Relaxed structures: Na4FeO3

One point defect at a time was put into Na4FeO3: O vacancy (site 1 of 3); Na vacancy (site 1 of 4); Na vacancy (site 4 of 4). The perfect cell has 32 atoms. Its lattice was held, and the atoms relaxed.

A neutral O vacancy (site 1 of 3) in Na4FeO3 (Cc), 32-atom cell, spin-polarized, relaxed in PBEsol:
31
Lattice="0 -5.7484 0 -5.4267 2.8742 0.0269 1.3083 -2.8742 -15.0603" pbc="T T T"
Na -1.441 -3.866 -14.436
Na -3.912 -1.73 -13.69
O -2.225 -5.848 -13.645
O -0.09 -2.581 -13.268
Fe -0.734 -6.633 -12.925
Na -3.574 -4.873 -12.091
O 0.597 -5.775 -11.937
Na -0.41 -3.828 -11.303
Na -3.114 -1.956 -10.665
Na -0.183 -6.935 -10.003
O -3.898 0.003 -9.907
O -1.644 -3.145 -9.399
Fe -2.666 -4.607 -9.316
Na 0.243 -3.725 -8.254
Na -2.191 -1.906 -7.54
Na -4.656 -3.905 -6.802
Na -1.878 -4.46 -6.068
O -0.117 -2.969 -6.069
O -3.367 -2.557 -5.635
Fe -4.037 -0.867 -5.318
Na -1.427 -1.916 -4.463
O -2.749 0.02 -4.307
Na -3.745 -3.773 -3.693
Na -1.023 -4.785 -3.134
Na -3.501 -1.17 -2.365
O -1.841 -2.826 -2.31
O -5.127 -3.224 -1.93
Fe -0.343 -2.043 -1.598
Na -3.177 -3.822 -0.724
O -4.449 -0.031 -0.574
Na -0.058 -4.861 -0.032

A neutral O vacancy (site 1 of 3) in Na4FeO3 (Cc), 32-atom cell, spin-polarized, relaxed in r2SCAN:
31
Lattice="0 -5.7571 0 -5.4311 2.8786 0.0024 1.2416 -2.8786 -14.9818" pbc="T T T"
Na -1.52 -3.867 -14.376
O -2.315 -5.843 -13.611
Na -3.987 -1.707 -13.64
O -0.168 -2.574 -13.234
Fe -0.803 -6.616 -12.879
Na -3.668 -4.849 -12.087
O 0.529 -5.753 -11.875
Na -0.433 -3.784 -11.251
Na -3.188 -1.932 -10.634
Na -0.257 -6.939 -9.956
O -3.979 0.028 -9.918
Fe -2.746 -4.551 -9.353
O -1.685 -3.094 -9.379
Na 0.194 -3.737 -8.235
Na -2.162 -1.954 -7.466
Na -4.676 -3.933 -6.754
Na -1.887 -4.477 -6.007
O -0.133 -2.992 -6.03
O -3.365 -2.605 -5.604
Fe -4.051 -0.903 -5.303
Na -1.444 -1.93 -4.439
O -2.765 -0.003 -4.268
Na -3.724 -3.793 -3.667
Na -1.051 -4.817 -3.11
Na -3.527 -1.221 -2.356
O -1.85 -2.85 -2.309
O -5.132 -3.225 -1.95
Fe -0.342 -2.056 -1.591
Na -3.188 -3.847 -0.737
O -4.449 -0.042 -0.578
Na -0.027 -4.885 -0.027

A neutral Na vacancy (site 1 of 4) in Na4FeO3 (Cc), 32-atom cell, spin-polarized, relaxed in PBEsol:
31
Lattice="0 -5.7484 0 -5.4267 2.8742 0.0269 1.3083 -2.8742 -15.0603" pbc="T T T"
Na -1.323 -3.865 -14.507
Na -3.783 -1.735 -13.656
O -2.136 -5.798 -13.614
O -0.004 -2.54 -13.309
Fe -0.655 -6.611 -12.907
Na -3.493 -4.819 -12.04
O 0.65 -5.756 -11.879
Na -0.422 -3.812 -11.461
Na -3.225 -1.953 -10.442
Na -0.206 -6.913 -9.928
O -3.889 0.159 -9.83
O -1.727 -3.365 -9.695
Fe -2.361 -4.919 -9.212
O -1.063 -5.558 -8.233
Na 0.153 -3.601 -8.195
Na 0.138 -6.524 -6.619
Na -2.144 -4.24 -6.312
O -0.126 -2.98 -5.99
O -3.662 -2.61 -5.425
Fe -4.049 -0.851 -5.306
Na -1.548 -2.038 -4.491
O -2.643 -0.02 -4.461
Na -3.749 -3.949 -3.632
Na -0.913 -4.82 -3.282
Na -3.472 -1.249 -2.408
O -1.776 -2.885 -2.313
O -5.1 -3.237 -1.907
Fe -0.294 -2.066 -1.604
Na -3.109 -3.83 -0.706
O -4.363 -0.034 -0.602
Na -5.418 -1.968 -0.023

A neutral Na vacancy (site 4 of 4) in Na4FeO3 (Cc), 32-atom cell, spin-polarized, relaxed in PBEsol:
31
Lattice="0 -5.7484 0 -5.4267 2.8742 0.0269 1.3083 -2.8742 -15.0603" pbc="T T T"
Na -4.22 -1.705 -13.807
O -2.254 -6.446 -13.213
O 0.153 -2.493 -13.18
Fe -0.605 -6.736 -12.759
Na -3.323 -4.796 -12.054
O 0.654 -5.814 -11.9
Na -0.243 -3.766 -11.262
Na -2.919 -1.852 -10.924
Na -0.014 -6.92 -9.862
O -3.822 0.001 -9.879
O -1.72 -3.213 -9.577
Fe -2.352 -4.9 -9.181
Na 0.225 -3.798 -8.261
O -1.061 -5.753 -8.136
Na -2.17 -1.956 -7.641
Na 0.547 -6.684 -6.811
Na -1.901 -4.547 -6.185
O -0.169 -2.969 -6.096
O -3.441 -2.522 -5.736
Fe -4.081 -0.828 -5.333
Na -1.526 -1.948 -4.531
O -2.761 0.025 -4.334
Na -3.75 -3.741 -3.688
Na -1.013 -4.724 -3.213
O -1.898 -2.83 -2.309
Na -3.493 -1.093 -2.23
O -5.143 -3.116 -1.911
Fe -0.457 -1.887 -1.734
O -4.692 0.109 -0.677
Na -3.265 -3.796 -0.56
Na -0.239 -4.693 -0.141

A neutral Na vacancy (site 4 of 4) in Na4FeO3 (Cc), 32-atom cell, spin-polarized, relaxed in r2SCAN:
31
Lattice="0 -5.7571 0 -5.4311 2.8786 0.0024 1.2416 -2.8786 -14.9818" pbc="T T T"
Na -4.235 -1.707 -13.752
O 0.139 -2.476 -13.108
O -2.289 -0.73 -13.098
Fe -0.631 -6.754 -12.689
Na -3.341 -4.777 -12.037
O 0.607 -5.827 -11.835
Na -0.235 -3.753 -11.19
Na -2.972 -1.85 -10.88
O -3.863 0.015 -9.876
Na -0.066 -6.967 -9.79
O -1.744 -3.197 -9.563
Fe -2.374 -4.905 -9.159
Na 0.203 -3.815 -8.223
O -1.088 -5.762 -8.096
Na -2.152 -1.98 -7.583
Na 0.484 -6.679 -6.749
Na -1.952 -4.528 -6.156
O -0.219 -2.964 -6.087
O -3.475 -2.542 -5.742
Fe -4.115 -0.83 -5.345
Na -1.577 -1.953 -4.497
O -2.795 0.029 -4.334
Na -3.761 -3.737 -3.673
Na -1.065 -4.741 -3.222
O -1.942 -2.859 -2.315
Na -3.529 -1.117 -2.212
O -5.187 -3.104 -1.963
Fe -0.473 -1.914 -1.704
Na -3.328 -3.776 -0.613
O -4.677 0.088 -0.635
Na -0.33 -4.68 -0.225
